Crystal record: Li2RhAlO4 (P-3m1)

The starting structure is that of AgRhO2 (P6_3/mmc), with half of the Rh replaced by Al and Ag replaced by Li in one ordered arrangement.

We optimised the atoms and lattice with plane-wave PBEsol in Quantum ESPRESSO, keeping the symmetry. We then ran G0W0@PBE (VASP) on the result. For comparison we relaxed it with the machine-learned potential MACE-MPA-0 and SCAN (VASP).

Computing times, on virtual CPUs of a shared server
Method | k-points | One run
PBEsol (Quantum ESPRESSO) | 9×9×2 | 1.9 min on 1 CPU
SCAN (VASP) | 9×9×2 | not given
HSE06 (VASP) | 5×5×1 | not given
G0W0@PBE (VASP) | 4×4×1 | not given
MACE-MPA-0 | n/a | under 1 s on 1 CPU
One run is the wall time to compute the 8-atom cell from scratch, at fixed geometry with those k-points, plus any analysis of its bands, orbitals and charges, which differs between methods.

A machine-learned potential finds that this structure, once disturbed, distorts and gains at least 164 meV per atom. The G0W0@PBE gap is rough, as its k-mesh is coarse. In PBEsol, the conduction edge lies off the points of symmetry and was only roughly located, which at times puts the electron mass 10% or more off.

The crystal is trigonal (P-3m1). Its primitive cell in extended XYZ format, in Å:
8
Lattice="2.9867 0 0 -1.4933 2.5865 0 0 0 11.0951" pbc="T T T"
Li 0 1.724 2.828
Li 1.493 0.862 8.267
O 0 1.724 1.068
O 0 1.724 4.591
O 1.493 0.862 6.505
O 1.493 0.862 10.027
Al 0 0 5.548
Rh 0 0 0

Al has 6 O at 1.97 Å; Rh has 6 O at 2.03 Å.

Method | Band gap (eV) | Formation energy (eV/atom) | Volume per atom (Å³) | Harmonic-mean electron mass (m_e)
PBEsol | 1.22 | −1.808 | 10.71 | 0.891
G0W0@PBE | 2.30 | n/a | n/a | n/a
MACE-MPA-0 | n/a | −1.869 | 11.27 | n/a
SCAN | 1.89 | −2.055 | 10.65 | 0.887

In PBEsol the gap is nearly direct; the valence edge is mainly Rh d. The hybrid HSE06 in the program VASP disagrees on the band gap, giving 3.25 eV.

At 0 K, MACE-MPA-0 finds it unstable, with imaginary vibration at the zone centre (down to 190i cm⁻¹).